Crystal record: ZrGeSi2N4O2 (P1)

This crystal was modelled from GeSiN2O (Cc; itself made from Si2N2O by substitution) by replacing 50% of the Ge by Zr in an ordered pattern.

PBE: plane-wave DFT (Quantum ESPRESSO), gave the structure
HSE06@PBE: hybrid DFT (GPAW), at the PBE geometry
MACE-MPA-0: machine-learned potential, relaxed for itself

Computing times, on virtual CPUs of a shared server
Method | k-points | One run
PBE (Quantum ESPRESSO) | 5×5×5 | not given
r2SCAN (GPAW) | 5×5×5 | 15 min on 8 CPUs
HSE06@PBE (GPAW) | 3×3×3 | 3.5 min on 2 CPUs
MACE-MPA-0 | n/a | under 1 s on 1 CPU
One run is the wall time to compute the 10-atom cell from scratch, at fixed geometry with those k-points, plus any analysis of its bands, orbitals and charges, which differs between methods.

The HSE06@PBE k-mesh misses a band edge, which was reached by a step of 0.18 eV along the PBE bands.

Property | Method and value
Band gap (eV) | PBE gives 3.22, HSE06@PBE gives 4.80
Formation energy (eV/atom) | PBE gives −1.401, MACE-MPA-0 gives −1.423
Volume per atom (Å³) | PBE gives 14.35, MACE-MPA-0 gives 14.34
Bulk modulus (GPa) | MACE-MPA-0 gives 91
Harmonic-mean hole mass (m_e) | PBE gives 3.04

In PBE the gap is indirect; the valence edge is mainly N p.

At 0 K, MACE-MPA-0 finds no imaginary vibration in a supercell of 80 atoms. Its PBE energy of mixing from GeSiN2O and ZrSiN2O in the Cc structure is +38 meV/atom.

data_ZrGeSi2N4O2
_symmetry_space_group_name_H-M 'P1'
_symmetry_Int_Tables_number 1
_cell_length_a 5.168
_cell_length_b 5.614
_cell_length_c 5.633
_cell_angle_alpha 118.5
_cell_angle_beta 90.12
_cell_angle_gamma 92.21
loop_
_atom_site_label
_atom_site_fract_x
_atom_site_fract_y
_atom_site_fract_z
N1 0.3497 0.1347 0.6511
N2 0.9134 0.9111 0.3047
N3 0.871 0.358 0.9476
N4 0.4166 0.6888 0.1557
O1 0.7451 0.7183 0.7713
O2 0.3127 0.1824 0.1768
Si1 0.2372 0.9929 0.3185
Si2 0.7362 0.6672 0.0331
Zr1 0.7096 0.9914 0.6508
Ge1 0.2231 0.3552 0.9904